Relaxed structures: ZrRe2

One point defect at a time was put into ZrRe2: Zr vacancy; Re vacancy (site 1 of 2); Re vacancy (site 2 of 2). The perfect cell has 36 atoms. Its lattice was held, and the atoms relaxed.

A neutral Zr vacancy in ZrRe2 (P63/mmc), 36-atom cell, relaxed in PBE (VASP):
{"group": "P31m", "cell": {"a": 9.166, "c": 8.671}, "sites": [["Re", "3c", 0, 0.4928, 0.752], ["Re", "3c", 0, 0.663, 0.4999], ["Re", "3c", 0, 0.6649, 0], ["Re", "3c", 0, 0.8391, 0.2481], ["Re", "6d", 0.1628, 0.3323, 0.7482], ["Re", "6d", 0.1703, 0.6644, 0.2509], ["Zr", "1a", 0, 0, 0.9175], ["Zr", "2b", "1/3", "2/3", 0.5623], ["Zr", "2b", "1/3", "2/3", 0.9413], ["Zr", "3c", 0, 0.3144, 0.4432], ["Zr", "3c", 0, 0.3293, 0.0632]]}

A neutral Re vacancy (site 1 of 2) in ZrRe2 (P63/mmc), 36-atom cell, relaxed in PBE (VASP):
{"group": "Amm2", "cell": {"a": 8.671, "b": 15.877, "c": 9.166}, "sites": [["Re", "2b", 0.5, 0, 0.4968], ["Re", "4c", 0.2465, 0, 0.6666], ["Re", "4d", 0, 0.0778, 0.0762], ["Re", "4d", 0, 0.0831, 0.5893], ["Re", "4d", 0, 0.1667, 0.3381], ["Re", "4d", 0, 0.247, 0.5801], ["Re", "4e", 0.5, 0.0807, 0.2523], ["Re", "4e", 0.5, 0.0857, 0.7521], ["Re", "4e", 0.5, 0.1665, 0.9965], ["Re", "4e", 0.5, 0.2482, 0.7543], ["Re", "8f", 0.2466, 0.1675, 0.165], ["Zr", "4c", 0.1874, 0, 0.3324], ["Zr", "4c", 0.3117, 0, 0.9992], ["Zr", "8f", 0.189, 0.1662, 0.8325], ["Zr", "8f", 0.3116, 0.1667, 0.5003]]}

A neutral Re vacancy (site 2 of 2) in ZrRe2 (P63/mmc), 36-atom cell, relaxed in PBE (VASP):
{"group": "P-31m", "cell": {"a": 9.166, "c": 8.671}, "sites": [["Re", "1a", 0, 0, 0], ["Re", "2c", "1/3", "2/3", 0], ["Re", "2d", "1/3", "2/3", 0.5], ["Re", "6k", 0, 0.1661, 0.2563], ["Re", "12l", 0.1616, 0.4938, 0.2508], ["Zr", "6k", 0, 0.3319, 0.9396], ["Zr", "6k", 0, 0.3339, 0.5645]]}
